Cs2NiAuF6 (Fm-3m)

This crystal was modelled from Cs2PdAgF6 (Fm-3m; itself made from Rb2PdAgF6 by substitution) by replacing Ag by Au, then replacing Pd by Ni.

The geometry is from PBE (Quantum ESPRESSO, 45 Ry cutoff) under symmetry constraints. Values from the machine-learned potential CHGNet 0.3.0 follow a separate relaxation.

Computing times, on virtual CPUs of a shared server
Method | k-points | One run
PBE (Quantum ESPRESSO) | 6×6×6 | 2.1 min on 4 CPUs
CHGNet 0.3.0 | n/a | under 1 s on 1 CPU
One run is the wall time to compute the 10-atom cell from scratch, at fixed geometry with those k-points, plus any analysis of its bands, orbitals and charges, which differs between methods.

A machine-learned potential finds that this structure, once disturbed, distorts and gains at least 45 meV per atom. PBE often misses the gap of magnetic compounds like this one. The spins were started parallel, and another order may lie lower.

Method | Formation energy (eV/atom) | Spin moment per atom (μB) | Volume per atom (Å³)
PBE | −1.886 | 0.10 | 17.01
CHGNet 0.3.0 | n/a | n/a | 16.99

It has no band gap in PBE, and the states at the Fermi level are mainly Ni d, F p and Au d.

At 0 K, CHGNet 0.3.0 finds it unstable, with imaginary vibration at the zone centre (down to 52i cm⁻¹).

The crystal is cubic (Fm-3m). Its primitive cell in POSCAR format:
Cs2NiAuF6
1.0
0 4.3978 4.3978
4.3978 0 4.3978
4.3978 4.3978 0
F Ni Au Cs
6 1 1 2
Direct
0.2247 0.2247 0.7753
0.2247 0.7753 0.7753
0.7753 0.7753 0.2247
0.2247 0.7753 0.2247
0.7753 0.2247 0.7753
0.7753 0.2247 0.2247
0 0 0
0.5 0.5 0.5
0.25 0.25 0.25
0.75 0.75 0.75